Relaxed structures: La2FeAlO6

A uniaxial stress strained La2FeAlO6 along [1-100]. Positive strain is tensile. The atoms and the rest of the lattice relaxed, so that the only stress is the imposed one.

La2FeAlO6 (R-3), -1.2% uniaxial strain along [1-100], spin-polarized, relaxed in PBEsol (VASP) (doubtful: the run may have ended in a false, metastable or unconverged electronic or spin state):
{"group": "P-1", "cell": {"a": 5.323, "b": 5.325, "c": 5.326, "alpha": 60.79, "beta": 60.81, "gamma": 60.19}, "sites": [["Al", "1h", 0.5, 0.5, 0.5], ["Fe", "1a", 0, 0, 0], ["La", "2i", 0.2501, 0.2498, 0.2491], ["O", "2i", 0.2077, 0.7591, 0.2959], ["O", "2i", 0.265, 0.7058, 0.7904], ["O", "2i", 0.2834, 0.2197, 0.7494]]}

La2FeAlO6 (R-3), +1.2% uniaxial strain along [1-100], spin-polarized, relaxed in PBEsol (VASP) (doubtful: the cells may be in different spin or electronic states, so their differences needn't come from the stated change):
{"group": "P-1", "cell": {"a": 5.416, "b": 5.416, "c": 5.446, "alpha": 89.7, "beta": 60.75, "gamma": 60.04}, "sites": [["Al", "1g", 0, 0.5, 0.5], ["Fe", "1a", 0, 0, 0], ["La", "2i", 0.4949, 0.7537, 0.2563], ["O", "2i", 0.0109, 0.7785, 0.6975], ["O", "2i", 0.0688, 0.6708, 0.1845], ["O", "2i", 0.4864, 0.2166, 0.2918]]}

La2FeAlO6 (R-3), +2.4% uniaxial strain along [1-100], spin-polarized, relaxed in PBEsol (VASP) (doubtful: the cells may be in different spin or electronic states, so their differences needn't come from the stated change):
{"group": "P-1", "cell": {"a": 5.397, "b": 5.409, "c": 5.452, "alpha": 61.34, "beta": 89.76, "gamma": 60.09}, "sites": [["Al", "1f", 0.5, 0, 0.5], ["Fe", "1a", 0, 0, 0], ["La", "2i", 0.2475, 0.5051, 0.7433], ["O", "2i", 0.2155, 0.486, 0.2905], ["O", "2i", 0.2226, 0.9843, 0.3062], ["O", "2i", 0.3301, 0.9319, 0.8164]]}

La2FeAlO6 (R-3), +2.4% uniaxial strain along [1-100], other dimensions held, spin-polarized, relaxed in PBEsol (VASP) (doubtful: the cells may be in different spin or electronic states, so their differences needn't come from the stated change):
{"group": "P-1", "cell": {"a": 5.425, "b": 5.425, "c": 5.458, "alpha": 61.58, "beta": 61.58, "gamma": 60.58}, "sites": [["Al", "1h", 0.5, 0.5, 0.5], ["Fe", "1a", 0, 0, 0], ["La", "2i", 0.248, 0.2485, 0.2557], ["O", "2i", 0.2042, 0.3098, 0.7199], ["O", "2i", 0.2365, 0.8, 0.6868], ["O", "2i", 0.3283, 0.7399, 0.1853]]}
